Relaxed structures: GeSi3C3Sn

Biaxial strain was applied to GeSi3C3Sn in the (010) plane. Positive strain is tensile. Indices refer to the conventional cell of the ordered crystal (Pm). The atoms and the rest of the lattice relaxed, so that the only stress is the imposed one.

GeSi3C3Sn (Pm), -0.8% biaxial strain in the (010) plane, relaxed in LDA (GPAW):
{"group": "Pm", "cell": {"a": 5.586, "b": 3.323, "c": 5.808, "beta": 90.1}, "sites": [["C", "1a", 0.8606, 0, 0.347], ["C", "1b", 0.4183, 0.5, 0.1689], ["C", "1b", 0.8576, 0.5, 0.8195], ["Ge", "1a", 0.3516, 0, 0.6619], ["Si", "1a", 0.5258, 0, 0.305], ["Si", "1a", 0.9398, 0, 0.6639], ["Si", "1b", 0.5254, 0.5, 0.8665], ["Sn", "1b", 0.021, 0.5, 0.1672]]}

GeSi3C3Sn (Pm), -1.6% biaxial strain in the (010) plane, relaxed in LDA (GPAW):
{"group": "Pm", "cell": {"a": 5.541, "b": 3.342, "c": 5.762, "beta": 90.1}, "sites": [["C", "1a", 0.8615, 0, 0.3457], ["C", "1b", 0.4183, 0.5, 0.17], ["C", "1b", 0.8584, 0.5, 0.8189], ["Ge", "1a", 0.3518, 0, 0.6631], ["Si", "1a", 0.5252, 0, 0.3045], ["Si", "1a", 0.9393, 0, 0.6644], ["Si", "1b", 0.5247, 0.5, 0.8657], ["Sn", "1b", 0.0209, 0.5, 0.1678]]}

GeSi3C3Sn (Pm), -2.4% biaxial strain in the (010) plane, relaxed in LDA (GPAW):
{"group": "Pm", "cell": {"a": 5.496, "b": 3.359, "c": 5.715, "beta": 90.1}, "sites": [["C", "1a", 0.8624, 0, 0.3442], ["C", "1b", 0.4184, 0.5, 0.1714], ["C", "1b", 0.8592, 0.5, 0.818], ["Ge", "1a", 0.3519, 0, 0.6644], ["Si", "1a", 0.5247, 0, 0.304], ["Si", "1a", 0.9383, 0, 0.6646], ["Si", "1b", 0.5242, 0.5, 0.8654], ["Sn", "1b", 0.0208, 0.5, 0.1681]]}

GeSi3C3Sn (Pm), -2.4% biaxial strain in the (010) plane, other dimensions held, relaxed in LDA (GPAW):
{"group": "Pm", "cell": {"a": 5.496, "b": 3.303, "c": 5.715, "beta": 90.1}, "sites": [["C", "1a", 0.8616, 0, 0.3455], ["C", "1b", 0.4179, 0.5, 0.1705], ["C", "1b", 0.8591, 0.5, 0.8194], ["Ge", "1a", 0.3505, 0, 0.6622], ["Si", "1a", 0.5255, 0, 0.3042], ["Si", "1a", 0.9381, 0, 0.6645], ["Si", "1b", 0.5252, 0.5, 0.8662], ["Sn", "1b", 0.0222, 0.5, 0.1674]]}
